Hexagonal RuCoSi from first principles

The starting structure is that of ZrRuSi (P-62m), with Zr replaced by Co.

Structure relaxed by PBEsol in the program VASP. Also run on that structure: LAK (VASP). Relaxed separately: the machine-learned potential PET-OMat-S.

Computing times, on virtual CPUs of a shared server
Method | k-points | One run
PBEsol (VASP) | 5×5×11 | 1.9 min on 2 CPUs
LAK (VASP) | 5×5×11 | 9.2 min on 2 CPUs
PET-OMat-S | n/a | under 1 s on 1 CPU
One run is the wall time to compute the 9-atom cell from scratch, at fixed geometry with those k-points, plus any analysis of its bands, orbitals and charges, which differs between methods.

The density of states is a broadened average over interpolated bands, and can be 20% or more from the value at the Fermi level itself. Bulk RuCoSi was computed with parallel spins. At its relaxed geometry under PBEsol, one antiparallel start ends within 15 meV per magnetic atom, so the true order is left open. The k-mesh alone can make changes of about 3% in the density of states, so its trend here is hardly resolved.

Property | Method and value
Formation energy (eV/atom) | PBEsol gives −0.322, PET-OMat-S gives −0.280
Bulk modulus (GPa) | PET-OMat-S gives 214
Density of states within 0.4 eV of E_F (states/eV per atom) | PBEsol gives 1.09, LAK gives 0.58

At 0 K, PET-OMat-S finds no imaginary vibration in a supercell of 18 atoms.

The crystal is hexagonal (P-62m). Its primitive cell in extended XYZ format, in Å:
9
Lattice="6.7071 0 0 -3.3535 5.8085 0 0 0 2.7703" pbc="T T T"
Si 0 0 1.385
Si 3.354 1.936 0
Si 0 3.872 0
Co 1.262 2.185 1.385
Co 4.184 0 1.385
Co -2.092 3.623 1.385
Ru -0.974 1.687 0
Ru 1.948 0 0
Ru 2.38 4.121 0